Relaxed structures: InN

In InN, one In atom in 16 was replaced by Sb or W. All runs used one cell of 32 atoms, in which the atoms and the lattice relaxed.

Sb substituting for In in InN (Fm-3m), 1 in 16, relaxed in PBEsol (Quantum ESPRESSO):
{"group": "Im-3m", "cell": {"a": 9.331}, "sites": [["In", "6b", 0, 0, 0.5], ["In", "24h", 0, 0.2513, 0.2513], ["N", "8c", 0.25, 0.25, 0.25], ["N", "12d", 0, 0.25, 0.5], ["N", "12e", 0, 0, 0.2505], ["Sb", "2a", 0, 0, 0]]}

W substituting for In in InN (Fm-3m), 1 in 16, relaxed in PBEsol (Quantum ESPRESSO):
32
Lattice="-4.6608 -4.6612 -4.6589 -4.6612 -4.6608 4.6589 -4.6611 4.6611 -4.6586" pbc="T T T"
N -9.338 -2.326 -6.977
In -7.009 -2.272 -6.974
N -6.992 0.164 -6.985
N -6.989 2.319 -4.877
N -4.683 -4.657 -4.65
In -11.667 -4.648 -4.64
In -7.005 -4.648 -4.639
In -9.344 -2.324 -4.64
N -7.006 -2.326 -4.646
In -4.678 -2.325 -4.649
In -7.006 0.008 -4.648
N -4.669 -0.001 -4.635
In -4.678 2.336 -4.648
N -11.652 -2.34 -4.472
N -9.337 -6.986 -2.318
In -7.009 -6.982 -2.283
N -7.006 -4.654 -2.318
In -4.677 -4.655 -2.318
In -9.345 -4.646 -2.317
N -9.494 -2.338 -2.326
In -7.059 -2.321 -2.315
N -4.434 -2.344 -2.331
W -2.38 -2.29 -2.297
N -7.005 0.008 -2.318
In -4.685 0.016 -2.318
In -7.006 -4.652 0.01
N -4.674 -4.647 0.009
N -7.005 -2.325 0.012
In -4.683 -2.325 0.019
N -4.66 -0.01 -0.006
N -6.987 -4.897 2.328
In -4.675 -4.654 2.341
